Orthorhombic TaTi4Tl3 from first principles

TaTi4Tl3 was modelled from Ti5In3 (Cmmm) by replacing In by Tl, then replacing 20% of the Ti by Ta in an ordered pattern.

The geometry is from PBEsol (Quantum ESPRESSO, 50 Ry cutoff) under symmetry constraints. Values from the machine-learned potential PET-OMat-S follow a separate relaxation.

Computing times, on virtual CPUs of a shared AMD EPYC server
Method | k-points | One run
PBEsol (Quantum ESPRESSO) | 7×7×9 | 4.4 min on 8 CPUs
r2SCAN (VASP) | 7×7×9 | not given
mTASK (VASP) | 7×7×9 | not given
HSE06 (VASP) | 4×4×5 | not given
PET-OMat-S | n/a | under 1 s on 1 CPU
One run is the wall time to compute the 8-atom cell from scratch, at fixed geometry with those k-points, plus any analysis of its bands, orbitals and charges, which differs between methods.

The cell's proportions changed by 31% as it relaxed.

The crystal is orthorhombic (Cmmm). Its primitive cell in extended XYZ format, in Å:
8
Lattice="4.7764 -3.2462 0 4.7764 3.2462 0 0 0 4.7171" pbc="T T T"
Ta 0 0 0
Ti 2.388 1.623 0
Ti 2.388 -1.623 0
Ti 4.776 -1.57 2.359
Ti 4.776 1.57 2.359
Tl 4.776 0 0
Tl 2.23 0 2.359
Tl 7.323 0 2.359

Method | Formation energy (eV/atom) | Volume per atom (Å³) | Bulk modulus (GPa)
PBEsol | 0.009 | 18.29 | n/a
PET-OMat-S | 0.090 | 19.12 | 113

It has no band gap in PBEsol.

At 0 K, PET-OMat-S finds no imaginary vibration in a supercell of 64 atoms.